Crystal record: Mg3Cd4HgSe8 (Pm)

The starting structure is that of CdSe (P6_3mc), with 1/8 of the Cd replaced by Hg and 3/8 of the Cd replaced by Mg in one ordered arrangement.

Method
We optimised the atoms and lattice with plane-wave LDA in GPAW, keeping the symmetry. We then ran the hybrid B3LYP (VASP) on the result. For comparison we relaxed it with the machine-learned potential SevenNet-0.

Computing times, on virtual CPUs of a shared server
Method | k-points | One run
LDA (GPAW) | 3×6×2 | 3.5 min on 4 CPUs
TPSS (VASP) | 3×6×2 | not given
B3LYP (VASP) | 2×3×1 | not given
SevenNet-0 | n/a | under 1 s on 1 CPU
One run is the wall time to compute the 16-atom cell from scratch, at fixed geometry with those k-points, plus any analysis of its bands, orbitals and charges, which differs between methods.

Spin-orbit coupling is left out of the properties listed below, though the crystal holds Hg.

Structure
The crystal is monoclinic (Pm). Its primitive cell in fractional coordinates:
a, b, c = 7.285, 4.229, 13.742 Å; α, β, γ = 90°, 90.02°, 90°
Mg 0.8303 0.5 0.2504
Mg 0.1683 0.5 0.499
Mg 0.8334 0.5 0.7482
Se 0.8395 0.5 0.4356
Se 0.1617 0.5 0.192
Se 0.827 0.5 0.9337
Se 0.1613 0.5 0.6843
Se 0.331 0 0.4423
Se 0.6713 0 0.191
Se 0.3344 0 0.9355
Se 0.6735 0 0.6895
Cd 0.3342 0 0.2527
Cd 0.6709 0 0.5002
Cd 0.3331 0 0.7461
Cd 0.6668 0 0.002
Hg 0.1634 0.5 0.0011

Properties
Band gap (eV): LDA gives 0.74, B3LYP gives 2.25
Formation energy (eV/atom): LDA gives −0.759, SevenNet-0 gives −0.806
Volume per atom (Å³): LDA gives 26.46, SevenNet-0 gives 28.93
Bulk modulus (GPa): SevenNet-0 gives 44

In LDA the gap is direct; the valence edge is mainly Se p; the conduction edge is mainly Se s and Cd s. Local-orbital PBE in the program CP2K has no result, as it failed a test of convergence.

Stability
At 0 K, local-orbital revPBE+D3 in the program SIESTA finds a vibration that is very soft or unstable.